Crystal record: BaPbCdO2Br2 (Cm)

This crystal was derived from BaPbHgO2Br2 (Cm) by replacing Hg by Cd.

Method
The geometry is from r2SCAN (our DFT code, 500 eV cutoff) under symmetry constraints. Single-point runs followed with the hybrid HSE06 (our DFT code). Values from PBEsol (our DFT code) follow a separate relaxation.

Computing times, on virtual CPUs of a shared Intel Xeon server
Method | k-points | One run
r2SCAN (our DFT code) | 7×7×4 | 3.2 min on 1 CPU
PBEsol (our DFT code) | 7×7×4 | 2.3 min on 1 CPU
TASK (VASP) | 7×7×4 | not given
r2SCAN+rVV10 (our DFT code) | 7×7×4 | 85 s on 1 CPU
revM06 (VASP) | 4×4×2 | not given
HSE06 (our DFT code) | 4×4×2 | 1.8 min on 1 CPU
One run is the wall time to compute the 7-atom cell from scratch, at fixed geometry with those k-points, plus any analysis of its bands, orbitals and charges, which differs between methods.

Spin-orbit coupling is left out of the properties listed below, though the crystal holds Pb. The formation energy's elemental references include the Br2 molecule.

Structure
{"space_group": "Cm (No. 8)", "abc_angstrom": [12.424, 4.084, 8.036], "angles": [90, 121.67, 90], "sites": [["O", "2a", 0.3653, 0, 0.7964], ["O", "2a", 0.9923, 0, 0.6636], ["Br", "2a", 0.6102, 0, 0.4032], ["Br", "2a", 0.7375, 0, 0.0396], ["Ba", "2a", 0.9961, 0, 0.9941], ["Cd", "2a", 0.1775, 0, 0.7248], ["Pb", "2a", 0.3808, 0, 0.529]]}

Ba has 3 O at 2.57 to 2.63 Å; Cd has 4 Br at 3.02 to 3.05 and 2 O at 2.09 Å; Pb has 3 O at 2.26 to 2.38 Å.

Stability
At 0 K, r2SCAN finds no imaginary vibration at the zone centre.

Properties
Property | r2SCAN | HSE06 | PBEsol
Band gap (eV) | 3.16 | 3.79 | 2.68
Formation energy (eV/atom) | −1.847 | n/a | −1.665
Volume per atom (Å³) | 24.79 | n/a | 23.90
Mean static permittivity | 13.1 | n/a | 14.0
Bulk modulus (GPa) | n/a | n/a | 35
Harmonic-mean electron mass (m_e) | 0.913 | n/a | 0.867

In r2SCAN the gap is direct. revM06 typically makes a semiconductor's gap 1.3 eV too wide. The hybrid revM06 in the program VASP disagrees on the band gap, giving 5.47 eV.